Relaxed structures: SrRuO3

In SrRuO3, every Ru atom was replaced by Zr, Sn or Hf. Each began in the structure of SrRuO3, and the atoms and the lattice relaxed within its symmetry.

SrRuO3 (Pm-3m), spin-polarized, unstable to distortion according to a learned potential, relaxed in TPSS (VASP):
{"group": "Pm-3m", "cell": {"a": 3.964}, "sites": [["O", "3d", 0, 0, 0.5], ["Ru", "1a", 0, 0, 0], ["Sr", "1b", 0.5, 0.5, 0.5]]}

SrZrO3 (Pm-3m), unstable to distortion according to a learned potential, relaxed in TPSS (VASP):
{"group": "Pm-3m", "cell": {"a": 4.164}, "sites": [["O", "3d", 0, 0, 0.5], ["Sr", "1b", 0.5, 0.5, 0.5], ["Zr", "1a", 0, 0, 0]]}

SrSnO3 (Pm-3m), unstable to distortion according to a learned potential, relaxed in TPSS (VASP):
{"group": "Pm-3m", "cell": {"a": 4.097}, "sites": [["O", "3d", 0, 0, 0.5], ["Sn", "1a", 0, 0, 0], ["Sr", "1b", 0.5, 0.5, 0.5]]}

SrSnO3 (Pm-3m), unstable to distortion according to a learned potential, relaxed in vdW-DF-C09 (SIESTA):
{"group": "Pm-3m", "cell": {"a": 4.096}, "sites": [["O", "3d", 0, 0, 0.5], ["Sn", "1a", 0, 0, 0], ["Sr", "1b", 0.5, 0.5, 0.5]]}

SrHfO3 (Pm-3m), unstable to distortion according to a learned potential, relaxed in TPSS (VASP):
{"group": "Pm-3m", "cell": {"a": 4.126}, "sites": [["Hf", "1a", 0, 0, 0], ["O", "3d", 0, 0, 0.5], ["Sr", "1b", 0.5, 0.5, 0.5]]}

SrHfO3 (Pm-3m), unstable to distortion according to a learned potential, relaxed in vdW-DF-C09 (SIESTA):
{"group": "Pm-3m", "cell": {"a": 4.111}, "sites": [["Hf", "1a", 0, 0, 0], ["O", "3d", 0, 0, 0.5], ["Sr", "1b", 0.5, 0.5, 0.5]]}

SrSnO3 (Pm-3m), held on the lattice of SrRuO3, relaxed in r2SCAN (VASP):
{"group": "Pm-3m", "cell": {"a": 3.946}, "sites": [["O", "3d", 0, 0, 0.5], ["Sn", "1a", 0, 0, 0], ["Sr", "1b", 0.5, 0.5, 0.5]]}

SrSnO3 (Pm-3m), held on the lattice of SrRuO3, relaxed in TPSS (VASP):
{"group": "Pm-3m", "cell": {"a": 3.964}, "sites": [["O", "3d", 0, 0, 0.5], ["Sn", "1a", 0, 0, 0], ["Sr", "1b", 0.5, 0.5, 0.5]]}

SrSnO3 (Pm-3m), held on the lattice of SrRuO3, relaxed in vdW-DF-C09 (SIESTA):
{"group": "Pm-3m", "cell": {"a": 3.926}, "sites": [["O", "3d", 0, 0, 0.5], ["Sn", "1a", 0, 0, 0], ["Sr", "1b", 0.5, 0.5, 0.5]]}
